Relaxed structures: PbCd4S3Se2

In PbCd4S3Se2, one Se atom in 10 was replaced by Cl, As or I. All runs used one cell of 50 atoms, in which the atoms and the lattice relaxed.

Cl substituting for Se in PbCd4S3Se2 (C2/m), 1 in 10, relaxed in r2SCAN:
50
Lattice="4.8054 0 -8.5579 -6.6287 -9.9514 -0.0121 -6.6287 9.9514 -0.0121" pbc="T T T"
S -1.796 6.018 -8.564
S -1.796 9.905 -8.564
S -1.852 -1.99 -8.547
Cd -3.496 -7.977 -7.7
Cd -3.431 -4.063 -7.737
Cd -3.431 0.082 -7.737
Cd -3.496 3.996 -7.7
Cd -3.493 7.961 -7.68
Se 1.153 -3.986 -6.957
Cl -5.491 -1.99 -6.975
Se 1.153 0.006 -6.957
Se -5.511 1.904 -6.942
Se 1.117 4.067 -6.93
Cd -0.622 -5.973 -6.023
Cd -0.642 -1.99 -6.042
Cd -7.332 0.06 -6.02
Cd -0.622 1.992 -6.023
Cd -0.703 5.911 -6.008
S -2.319 -3.976 -5.285
S -8.804 -1.99 -5.278
S -2.319 -0.005 -5.285
S -8.951 2.028 -5.246
S -2.322 3.943 -5.234
Pb -4.237 -5.95 -4.28
Pb -4.194 -1.99 -4.251
Pb 2.388 0.006 -4.274
Pb -4.237 1.97 -4.28
Pb -4.241 5.965 -4.286
S 0.407 -1.99 -3.385
S 0.467 1.954 -3.351
S -6.162 4.017 -3.364
S -6.198 -3.988 -3.332
S -6.198 0.007 -3.332
Cd -7.82 -1.99 -2.551
Cd -7.816 -5.976 -2.542
Cd -1.177 0.006 -2.504
Cd -7.816 1.996 -2.542
Cd -7.805 5.965 -2.516
Se -2.991 -1.99 -1.653
Se -9.608 -3.947 -1.59
Se -9.608 -0.034 -1.59
Se -2.936 2.001 -1.607
Se -9.565 3.97 -1.619
Cd -4.972 7.961 -0.958
Cd -4.926 -7.994 -0.885
Cd -4.954 -3.991 -0.878
Cd -4.954 0.01 -0.878
Cd -4.926 4.013 -0.885
S -6.591 -6.013 -0.027
S -6.591 2.033 -0.027

Cl substituting for Se in PbCd4S3Se2 (C2/m), 1 in 10, relaxed in PBEsol:
50
Lattice="4.7548 0 -8.4492 -6.5538 -9.8573 -0.0091 -6.5538 9.8573 -0.0091" pbc="T T T"
S -8.325 -0.045 -8.457
S -1.83 -1.971 -8.435
S -1.772 5.96 -8.448
Cd -3.448 -7.9 -7.583
Cd -3.383 -4.025 -7.621
Cd -3.383 0.082 -7.621
Cd -3.448 3.957 -7.583
Cd -3.45 7.886 -7.569
Se 1.141 -3.947 -6.879
Cl -5.423 -1.971 -6.873
Se 1.141 0.004 -6.879
Se -5.441 1.892 -6.865
Se 1.113 4.023 -6.856
Cd -0.624 -1.971 -5.961
Cd -0.604 -5.915 -5.945
Cd -7.238 0.058 -5.941
Cd -0.604 1.972 -5.945
Cd -0.684 5.857 -5.932
S -2.282 -3.939 -5.201
S -8.707 -1.971 -5.195
S -2.282 -0.004 -5.201
S -8.84 2.013 -5.163
S -2.286 3.902 -5.154
Pb -4.19 -5.894 -4.22
Pb -4.151 -1.971 -4.198
Pb 2.37 0.003 -4.222
Pb -4.19 1.951 -4.22
Pb -4.184 5.912 -4.231
S -6.134 -3.946 -3.3
S 0.404 -1.971 -3.349
S -6.134 0.003 -3.3
S 0.457 1.938 -3.313
S -6.097 3.976 -3.322
Cd -7.735 -5.919 -2.509
Cd -7.741 -1.971 -2.518
Cd -1.172 0.005 -2.482
Cd -7.735 1.976 -2.509
Cd -7.726 5.91 -2.491
Se -9.5 -3.908 -1.555
Se -2.952 -1.971 -1.611
Se -9.5 -0.035 -1.555
Se -2.905 1.981 -1.574
Se -9.459 3.933 -1.583
Cd -4.877 -7.919 -0.889
Cd -4.904 -3.952 -0.88
Cd -4.904 0.009 -0.88
Cd -4.877 3.976 -0.889
Cd -4.919 7.886 -0.947
S -6.514 -5.958 -0.026
S -6.514 2.015 -0.026

Cl substituting for Se in PbCd4S3Se2 (C2/m), 1 in 10, relaxed in HSE06:
50
Lattice="4.8033 0 -8.5744 -6.633 -9.9353 -0.0161 -6.633 9.9353 -0.0161" pbc="T T T"
S -1.855 -1.987 -8.581
S -8.433 -0.05 -8.596
S -1.8 6.011 -8.579
Cd -3.436 -4.062 -7.762
Cd -3.436 0.088 -7.762
Cd -3.508 -7.963 -7.719
Cd -3.508 3.989 -7.719
Cd -3.498 7.948 -7.69
Se 1.152 -3.977 -6.971
Cl -5.5 -1.987 -6.977
Se 1.152 0.003 -6.971
Se -5.525 1.907 -6.959
Se 1.108 4.055 -6.942
Cd -0.659 -1.987 -6.066
Cd -0.635 -5.962 -6.038
Cd -7.35 0.064 -6.031
Cd -0.635 1.987 -6.038
Cd -0.717 5.898 -6.015
S -2.339 -7.909 -5.264
S -2.338 -3.969 -5.329
S -8.819 -1.987 -5.297
S -2.338 -0.006 -5.329
S -2.339 3.934 -5.264
Pb -4.242 -5.937 -4.296
Pb -4.19 -1.987 -4.261
Pb 2.38 0.011 -4.283
Pb -4.242 1.963 -4.296
Pb -4.253 5.951 -4.299
S 0.405 -1.987 -3.388
S 0.471 1.951 -3.35
S -6.162 4.01 -3.367
S -6.199 -3.982 -3.338
S -6.199 0.008 -3.338
Cd -7.815 -1.987 -2.559
Cd -7.81 -5.966 -2.542
Cd -1.163 0.007 -2.487
Cd -7.81 1.992 -2.542
Cd -7.796 5.955 -2.503
Se -2.993 -1.987 -1.658
Se -9.617 -3.939 -1.593
Se -9.617 -0.035 -1.593
Se -2.939 1.996 -1.613
Se -9.572 3.965 -1.63
Cd -4.975 7.948 -0.972
Cd -4.924 -7.979 -0.891
Cd -4.953 -3.982 -0.888
Cd -4.953 0.008 -0.888
Cd -4.924 4.004 -0.891
S -6.592 -6.006 -0.035
S -6.592 2.032 -0.035

As substituting for Se in PbCd4S3Se2 (C2/m), 1 in 10, relaxed in r2SCAN:
50
Lattice="4.7987 0 -8.5249 -6.6221 -9.9435 -0.0135 -6.6221 9.9435 -0.0135" pbc="T T T"
S -1.853 -5.934 -8.516
S -1.853 1.957 -8.516
Cd -3.499 -7.95 -7.665
Cd -3.499 3.972 -7.665
Cd -3.509 7.955 -7.687
Cd -3.537 -3.919 -7.636
Cd -3.537 -0.058 -7.636
As -5.459 -1.989 -6.952
Se -5.484 2.038 -6.954
Se 1.137 -3.964 -6.937
Se 1.137 -0.014 -6.937
Se 1.138 3.928 -6.94
Cd -7.218 -3.938 -6.065
Cd -7.218 -0.039 -6.065
Cd -0.651 -5.961 -6.028
Cd -0.634 -1.989 -6.018
Cd -0.651 1.984 -6.028
S -2.25 -3.968 -5.176
S -8.941 -1.989 -5.231
S -2.25 -0.009 -5.176
S -8.875 1.965 -5.246
S -2.253 4.001 -5.233
Pb -4.218 -5.978 -4.277
Pb -4.28 -1.989 -4.344
Pb -10.827 -0.006 -4.292
Pb -4.218 2.001 -4.277
Pb -4.205 5.973 -4.278
S -6.142 -3.969 -3.312
S 0.486 -1.989 -3.282
S -6.142 -0.009 -3.312
S 0.46 2.012 -3.288
S -6.162 3.954 -3.301
Cd -7.811 5.967 -2.555
Cd -7.808 -5.962 -2.532
Cd -7.8 -1.989 -2.516
Cd -1.189 -0.001 -2.541
Cd -7.808 1.984 -2.532
Se -2.982 -1.989 -1.663
Se -9.574 -3.983 -1.63
Se -9.574 0.005 -1.63
Se -2.973 1.989 -1.609
Se -9.595 3.977 -1.622
Cd -4.961 -7.936 -0.876
Cd -4.95 -3.977 -0.881
Cd -4.95 0 -0.881
Cd -4.961 3.959 -0.876
Cd -4.945 7.955 -0.867
S -6.586 -1.989 -0.022
S -0.03 0.014 -0.016
S -6.652 5.952 -0.029

As substituting for Se in PbCd4S3Se2 (C2/m), 1 in 10, relaxed in PBEsol:
50
Lattice="4.747 0 -8.4125 -6.548 -9.8523 -0.0118 -6.548 9.8523 -0.0118" pbc="T T T"
S -1.83 -5.88 -8.403
S -1.83 1.939 -8.403
Cd -3.457 7.882 -7.57
Cd -3.451 -7.877 -7.547
Cd -3.483 -3.889 -7.518
Cd -3.483 -0.052 -7.518
Cd -3.451 3.936 -7.547
Se 1.126 -3.929 -6.857
As -5.396 -1.97 -6.89
Se 1.126 -0.012 -6.857
Se -5.42 2.015 -6.868
Se 1.128 3.896 -6.857
Cd -7.122 -3.903 -5.969
Cd -7.122 -0.038 -5.969
Cd -0.629 -5.906 -5.938
Cd -0.616 -1.97 -5.936
Cd -0.629 1.965 -5.938
S -8.77 1.948 -5.164
S -2.222 3.963 -5.153
S -2.221 -3.931 -5.1
S -8.828 -1.97 -5.149
S -2.221 -0.01 -5.1
Pb -4.228 -1.97 -4.286
Pb -4.167 -5.923 -4.221
Pb -10.707 -0.004 -4.231
Pb -4.167 1.982 -4.221
Pb -4.159 5.915 -4.219
S -6.085 -3.935 -3.281
S 0.472 -1.97 -3.25
S -6.085 -0.006 -3.281
S 0.448 1.989 -3.258
S -6.1 3.922 -3.27
Cd -7.732 -5.908 -2.503
Cd -7.728 -1.97 -2.49
Cd -1.184 0 -2.504
Cd -7.732 1.968 -2.503
Cd -7.732 5.911 -2.515
Se -9.469 -3.951 -1.589
Se -2.949 -1.97 -1.632
Se -9.469 0.011 -1.589
Se -2.941 1.97 -1.57
Se -9.489 3.941 -1.582
Cd -4.91 -7.866 -0.876
Cd -4.903 -3.943 -0.883
Cd -4.903 0.002 -0.883
Cd -4.91 3.925 -0.876
Cd -4.9 7.882 -0.876
S -6.51 -1.97 -0.028
S -0.029 0.016 -0.012
S -6.577 5.896 -0.024

As substituting for Se in PbCd4S3Se2 (C2/m), 1 in 10, relaxed in HSE06:
50
Lattice="4.7917 0 -8.5243 -6.6192 -9.9423 -0.0173 -6.6192 9.9423 -0.0173" pbc="T T T"
S -1.857 -5.93 -8.516
S -1.857 1.954 -8.516
Cd -3.499 -7.947 -7.67
Cd -3.499 3.97 -7.67
Cd -3.514 7.954 -7.696
Cd -3.539 -3.916 -7.641
Cd -3.539 -0.06 -7.641
As -5.472 -1.988 -6.969
Se -5.49 2.04 -6.955
Se 1.131 -3.965 -6.928
Se 1.131 -0.012 -6.928
Se 1.129 3.925 -6.938
Cd -7.231 -0.037 -6.085
Cd -0.612 6.003 -6.068
Cd -0.665 -5.96 -6.04
Cd -0.648 -1.988 -6.028
Cd -0.665 1.983 -6.04
S -8.883 1.964 -5.257
S -2.256 -3.973 -5.184
S -8.948 -1.988 -5.247
S -2.256 -0.004 -5.184
S -2.264 4.001 -5.239
Pb -4.284 -1.988 -4.354
Pb -4.22 -5.976 -4.278
Pb -10.823 -0.007 -4.298
Pb -4.22 1.999 -4.278
Pb -4.204 5.972 -4.281
S -6.132 -3.971 -3.304
S 0.493 -1.988 -3.274
S -6.132 -0.006 -3.304
S 0.466 2.01 -3.28
S -6.153 3.955 -3.297
Cd -7.808 5.968 -2.56
Cd -7.796 -5.959 -2.532
Cd -7.787 -1.988 -2.513
Cd -1.188 -0.002 -2.543
Cd -7.796 1.982 -2.532
Se -2.966 -1.988 -1.65
Se -9.564 -3.984 -1.641
Se -9.564 0.007 -1.641
Se -2.972 1.994 -1.614
Se -9.591 3.971 -1.631
Cd -4.962 -7.937 -0.878
Cd -4.942 -3.974 -0.883
Cd -4.942 -0.003 -0.883
Cd -4.962 3.96 -0.878
Cd -4.948 7.954 -0.871
S -6.578 -1.988 -0.022
S -0.033 0.025 -0.016
S -6.652 5.941 -0.033

I substituting for Se in PbCd4S3Se2 (C2/m), 1 in 10, relaxed in r2SCAN:
50
Lattice="4.8111 0 -8.5923 -6.6543 -9.9812 -0.0221 -6.6543 9.9812 -0.0221" pbc="T T T"
Cd -3.546 -7.995 -7.759
Cd -3.394 -4.135 -7.802
Cd -3.394 0.142 -7.802
Cd -3.546 4.003 -7.759
Cd -3.496 7.985 -7.693
Se 1.137 -3.993 -6.982
I -5.501 -1.996 -7.025
Se 1.137 0 -6.982
Se -5.542 1.969 -6.99
Se 1.113 4.02 -6.968
Cd -0.677 -1.996 -6.117
Cd -0.621 -5.982 -6.042
Cd -7.429 0.127 -6.014
Cd -0.621 1.99 -6.042
Cd -0.775 5.862 -5.992
S -2.355 -7.925 -5.271
S -2.311 -3.992 -5.297
S -8.915 -1.996 -5.3
S -2.311 0 -5.297
S -2.355 3.933 -5.271
Pb -4.276 -5.951 -4.312
Pb 2.386 0.016 -4.299
Pb -4.276 1.959 -4.312
Pb -4.269 5.972 -4.321
Pb -4.148 -1.996 -4.15
S -6.218 -3.987 -3.358
S 0.4 -1.996 -3.416
S -6.218 -0.005 -3.358
S 0.455 1.984 -3.351
S -6.199 4.004 -3.373
Cd -7.844 -5.998 -2.556
Cd -7.846 -1.996 -2.56
Cd -7.844 2.005 -2.556
Cd -1.191 0.027 -2.528
Cd -7.845 5.962 -2.55
Se -9.628 -3.983 -1.652
Se -9.628 -0.009 -1.652
Se -9.629 3.985 -1.655
Se -2.941 -1.996 -1.587
Se -2.974 2.004 -1.633
Cd -5.075 7.985 -1.085
Cd -4.936 -8.03 -0.895
Cd -4.956 -4.009 -0.882
Cd -4.956 0.017 -0.882
Cd -4.936 4.038 -0.895
S -6.614 -6.044 -0.044
S -6.647 -1.996 -0.033
S -13.297 -0.015 -0.044
S -6.614 2.051 -0.044
S -6.642 6.004 -0.022

I substituting for Se in PbCd4S3Se2 (C2/m), 1 in 10, relaxed in PBEsol:
50
Lattice="4.7604 0 -8.4762 -6.579 -9.8855 -0.0189 -6.579 9.8855 -0.0189" pbc="T T T"
S -8.385 -0.016 -8.509
S -1.806 5.947 -8.49
Cd -3.351 -4.093 -7.678
Cd -3.351 0.139 -7.678
Cd -3.493 -7.916 -7.635
Cd -3.493 3.962 -7.635
Cd -3.448 7.908 -7.568
Se 1.129 -3.954 -6.901
I -5.432 -1.977 -6.933
Se 1.129 0 -6.901
Se -5.469 1.949 -6.906
Se 1.11 3.983 -6.887
Cd -0.659 -1.977 -6.029
Cd -0.602 1.972 -5.957
Cd -7.181 3.959 -5.976
Cd -7.331 0.121 -5.933
Cd -0.752 5.81 -5.914
S -2.276 -3.954 -5.208
S -8.802 -1.977 -5.201
S -2.276 0 -5.208
S -8.895 2.038 -5.198
S -2.316 3.893 -5.179
Pb -4.215 5.918 -4.261
Pb -4.228 -5.896 -4.247
Pb 2.364 0.013 -4.242
Pb -4.228 1.942 -4.247
Pb -4.106 -1.977 -4.095
S 0.39 -1.977 -3.387
S -6.153 -3.949 -3.314
S -6.153 -0.005 -3.314
S 0.446 1.964 -3.314
S -6.133 3.967 -3.333
Cd -7.766 -5.941 -2.529
Cd -7.769 -1.977 -2.534
Cd -1.189 0.022 -2.505
Cd -7.766 1.987 -2.529
Cd -7.768 5.909 -2.524
Se -9.523 -3.942 -1.614
Se -9.523 -0.013 -1.614
Se -2.941 1.986 -1.599
Se -9.52 3.946 -1.618
Se -2.906 -1.977 -1.544
Cd -5.018 7.908 -1.075
Cd -4.886 -7.952 -0.899
Cd -4.907 -3.967 -0.885
Cd -4.907 0.013 -0.885
Cd -4.886 3.998 -0.899
S -6.536 -5.989 -0.038
S -6.579 -1.977 -0.027
S -6.536 2.035 -0.038

I substituting for Se in PbCd4S3Se2 (C2/m), 1 in 10, relaxed in HSE06:
50
Lattice="4.805 0 -8.6118 -6.6542 -9.962 -0.0269 -6.6542 9.962 -0.0269" pbc="T T T"
Cd -3.555 -7.982 -7.781
Cd -3.402 -4.13 -7.822
Cd -3.402 0.145 -7.822
Cd -3.555 3.997 -7.781
Cd -3.501 7.97 -7.711
I -5.51 -1.992 -7.051
Se 1.132 -3.981 -7.001
Se 1.132 -0.003 -7.001
Se -5.555 1.966 -7.009
Se 1.1 4.011 -6.982
Cd -0.692 -1.992 -6.143
Cd -0.627 -5.969 -6.046
Cd -7.436 0.126 -6.022
Cd -0.627 1.984 -6.046
Cd -0.782 5.851 -5.995
S -2.375 -7.911 -5.313
S -2.327 -3.984 -5.338
S -8.924 -1.992 -5.333
S -2.327 0 -5.338
S -2.375 3.926 -5.313
Pb -4.276 -5.938 -4.329
Pb 2.38 0.019 -4.311
Pb -4.276 1.953 -4.329
Pb -4.274 5.958 -4.337
Pb -4.146 -1.992 -4.168
S -6.215 -3.98 -3.37
S 0.398 -1.992 -3.419
S -6.215 -0.005 -3.37
S 0.457 1.981 -3.356
S -6.197 3.996 -3.383
Cd -7.834 -1.992 -2.562
Cd -7.828 -5.983 -2.546
Cd -1.176 0.028 -2.512
Cd -7.828 1.998 -2.546
Cd -7.83 5.949 -2.538
Se -9.631 -3.973 -1.662
Se -9.631 -0.012 -1.662
Se -9.63 3.975 -1.668
Se -2.949 -1.992 -1.6
Se -2.976 2.002 -1.642
Cd -5.073 7.97 -1.102
Cd -4.931 -8.017 -0.899
Cd -4.954 -4 -0.889
Cd -4.954 0.015 -0.889
Cd -4.931 4.032 -0.899
S -6.614 -6.029 -0.056
S -6.614 2.045 -0.056
S -6.648 -1.992 -0.046
S -6.641 5.997 -0.032
S -6.641 9.942 -0.032
